Crystal record: Pd2Al3Sn (Pn-3m)

This crystal was modelled from PdAl2 (Fm-3m) by replacing 25% of the Al by Sn in an ordered pattern.

r2SCAN: meta-GGA DFT (VASP), gave the structure
PET-OMAD-S: machine-learned potential, relaxed for itself

Computing times, on virtual CPUs of a shared Intel Xeon server
Method | k-points | One run
r2SCAN (VASP) | 6×6×6 | 3.8 min on 1 CPU
SCAN+rVV10 (VASP) | 6×6×6 | 5.8 min on 1 CPU
PET-OMAD-S | n/a | under 1 s on 1 CPU
One run is the wall time to compute the 12-atom cell from scratch, at fixed geometry with those k-points, plus any analysis of its bands, orbitals and charges, which differs between methods.

The thermal expansion is from quasi-harmonic theory to first order, for the perfect crystal. Against 74 measured crystals, r2SCAN's mean coefficient was typically 10% off, and one time in ten 30% or more. PBEsol's was no worse, at 9% and 21%. The phonons were computed in supercells, with k-meshes of their own and a smearing of 0.3 eV. The learned potential's expansion is only a rough guide: typically 10% off PBEsol's, and at times a third or more. A metal's electrons add a small part, which the learned potential leaves out. The heat capacity is that of harmonic phonons and any free electrons at the static lattice, with the work of expansion. Against 65 measured crystals, the heat capacity in r2SCAN or PBEsol was typically 1.5% off, and one time in ten 5% or more.

Property | r2SCAN | PET-OMAD-S
Formation energy (eV/atom) | −0.549 | −0.552
Volume per atom (Å³) | 18.38 | 18.23
Mean linear thermal expansion coefficient at 300 K (10⁻⁶/K) | 10.3 | 8.1
Heat capacity at constant pressure at 300 K (J/(K·mol of atoms)) | 23.8 | 23.4

It has no band gap in r2SCAN.

At 0 K, r2SCAN finds no imaginary vibration at the zone centre.

Cubic, Pn-3m (No. 224, origin choice 1), with a = 6.042 Å
Al 6d (0, 0, 1/2)
Sn 2a (0, 0, 0)
Pd 4c (1/4, 1/4, 3/4)